Crystal record: Ti2Nb2CN (P3m1)

This crystal was built from Ta2Nb2CN (P3m1; itself made from Ta2N by substitution) by replacing Ta by Ti.

VASP relaxed the cell in r2SCAN, with PBE PAW potentials (C, N, Ti_sv, Nb_sv), a 520 eV cutoff, Gaussian smearing of 0.1 eV. That geometry also served for RPA@r2SCAN (VASP). A copy was also relaxed with PBEsol (GPAW).

Computing times, on virtual CPUs of a shared Intel Xeon server
Method | k-points | One run
r2SCAN (VASP) | 15×15×4 | not given
PBEsol (GPAW) | 15×15×4 | 3.8 min on 4 CPUs
r2SCAN+rVV10 (VASP) | 15×15×4 | not given
MS1 (VASP) | 15×15×4 | not given
RPA@r2SCAN (VASP) | n/a | not given
One run is the wall time to compute the 6-atom cell from scratch, at fixed geometry with those k-points, plus any analysis of its bands, orbitals and charges, which differs between methods. The RPA's time for a cell covers about twenty starts of its program, on the primitive cell and several k-meshes, which count as one run.

The formation energy's elemental references include diamond-cubic C. The RPA's numerical error is about 5 meV per atom in a crystal with a clear gap and 15 in one without, or at times three times that, so it doesn't resolve smaller differences. The density of states is a broadened average over interpolated bands, and can be 20% or more from the value at the Fermi level itself.

Property | Method and value
Formation energy (eV/atom) | r2SCAN gives −0.963, PBEsol gives −0.911, RPA@r2SCAN gives −0.859
Volume per atom (Å³) | r2SCAN gives 13.34, PBEsol gives 13.03
Density of states at E_F (states/eV per atom) | r2SCAN gives 0.65, PBEsol gives 0.73

It has no band gap in r2SCAN, and the states at the Fermi level are mainly Ti d and Nb d.

At 0 K, the machine-learned potential PET-OMAD-S finds no imaginary vibration in a supercell of 24 atoms.

The crystal is trigonal (P3m1). Its primitive cell in POSCAR format:
Ti2Nb2CN
1.0
3.0722 0 0
-1.5361 2.6606 0
0 0 9.79
C N Nb Ti
1 1 2 2
Direct
0 0 0.5057
0 0 0.9921
0.6667 0.3333 0.3765
0.3333 0.6667 0.1222
0.6667 0.3333 0.8769
0.3333 0.6667 0.6266